Relaxed structures: GaAlPSb

In GaAlPSb, every Al atom was replaced by B or In. Each began in the structure of GaAlPSb, and the atoms and the lattice relaxed within its symmetry.

GaBPSb (Pmm2), unstable to distortion according to a learned potential, relaxed in PBEsol (VASP):
{"group": "Pmm2", "cell": {"a": 3.275, "b": 3.939, "c": 5.768}, "sites": [["B", "1d", 0.5, 0.5, 0.4702], ["Ga", "1a", 0, 0, 0.0621], ["P", "1b", 0, 0.5, 0.2847], ["Sb", "1c", 0.5, 0, 0.683]]}
